Relaxed structures: NbW3Se8

In NbW3Se8, every Se atom was replaced by S or Te. Each began in the structure of NbW3Se8, and the atoms and the lattice relaxed within its symmetry.

NbW3Se8 (Pmm2), relaxed in optB88-vdW (CP2K):
{"group": "Pmm2", "cell": {"a": 3.382, "b": 13.226, "c": 5.86}, "sites": [["Nb", "1c", 0.5, 0, 0.6747], ["Se", "2g", 0, 0.1311, 0.837], ["Se", "2g", 0, 0.3736, 0.1671], ["Se", "2h", 0.5, 0.1258, 0.3287], ["Se", "2h", 0.5, 0.3737, 0.667], ["W", "1a", 0, 0, 0.158], ["W", "1b", 0, 0.5, 0.8339], ["W", "1d", 0.5, 0.5, 0.3337]]}

NbW3S8 (Pmm2), relaxed in r2SCAN+rVV10 (VASP):
{"group": "Pmm2", "cell": {"a": 3.216, "b": 12.311, "c": 5.576}, "sites": [["Nb", "1c", 0.5, 0, 0.6718], ["S", "2g", 0, 0.1285, 0.8379], ["S", "2g", 0, 0.3744, 0.1666], ["S", "2h", 0.5, 0.1254, 0.3285], ["S", "2h", 0.5, 0.3744, 0.6666], ["W", "1a", 0, 0, 0.1623], ["W", "1b", 0, 0.5, 0.8334], ["W", "1d", 0.5, 0.5, 0.3333]]}

NbW3S8 (Pmm2), relaxed in optB88-vdW (CP2K):
{"group": "Pmm2", "cell": {"a": 3.238, "b": 12.377, "c": 5.615}, "sites": [["Nb", "1c", 0.5, 0, 0.6711], ["S", "2g", 0, 0.1295, 0.8389], ["S", "2g", 0, 0.3739, 0.1667], ["S", "2h", 0.5, 0.1263, 0.3275], ["S", "2h", 0.5, 0.3739, 0.6667], ["W", "1a", 0, 0, 0.1625], ["W", "1b", 0, 0.5, 0.8334], ["W", "1d", 0.5, 0.5, 0.3334]]}

NbW3Te8 (Pmm2), relaxed in r2SCAN+rVV10 (VASP):
{"group": "Pmm2", "cell": {"a": 3.584, "b": 14.114, "c": 6.201}, "sites": [["Nb", "1c", 0.5, 0, 0.6833], ["Te", "2g", 0, 0.1341, 0.8356], ["Te", "2g", 0, 0.3733, 0.1672], ["Te", "2h", 0.5, 0.1243, 0.3303], ["Te", "2h", 0.5, 0.3736, 0.6669], ["W", "1a", 0, 0, 0.1493], ["W", "1b", 0, 0.5, 0.8341], ["W", "1d", 0.5, 0.5, 0.3332]]}

NbW3Te8 (Pmm2), relaxed in optB88-vdW (CP2K):
{"group": "Pmm2", "cell": {"a": 3.654, "b": 14.345, "c": 6.323}, "sites": [["Nb", "1c", 0.5, 0, 0.6792], ["Te", "2g", 0, 0.1322, 0.836], ["Te", "2g", 0, 0.3742, 0.1674], ["Te", "2h", 0.5, 0.1244, 0.3293], ["Te", "2h", 0.5, 0.3744, 0.6671], ["W", "1a", 0, 0, 0.1533], ["W", "1b", 0, 0.5, 0.8341], ["W", "1d", 0.5, 0.5, 0.3336]]}

NbW3S8 (Pmm2), held on the lattice of NbW3Se8, relaxed in r2SCAN+rVV10 (VASP):
{"group": "Pmm2", "cell": {"a": 3.346, "b": 13.031, "c": 5.795}, "sites": [["Nb", "1c", 0.5, 0, 0.6716], ["S", "2g", 0, 0.1182, 0.8393], ["S", "2g", 0, 0.384, 0.1667], ["S", "2h", 0.5, 0.1156, 0.3269], ["S", "2h", 0.5, 0.384, 0.6667], ["W", "1a", 0, 0, 0.1625], ["W", "1b", 0, 0.5, 0.8334], ["W", "1d", 0.5, 0.5, 0.3333]]}

NbW3S8 (Pmm2), held on the lattice of NbW3Se8, relaxed in optB88-vdW (CP2K):
{"group": "Pmm2", "cell": {"a": 3.382, "b": 13.227, "c": 5.86}, "sites": [["Nb", "1c", 0.5, 0, 0.6708], ["S", "2g", 0, 0.1177, 0.8402], ["S", "2g", 0, 0.3848, 0.1669], ["S", "2h", 0.5, 0.1152, 0.3256], ["S", "2h", 0.5, 0.3848, 0.6669], ["W", "1a", 0, 0, 0.1626], ["W", "1b", 0, 0.5, 0.8337], ["W", "1d", 0.5, 0.5, 0.3336]]}
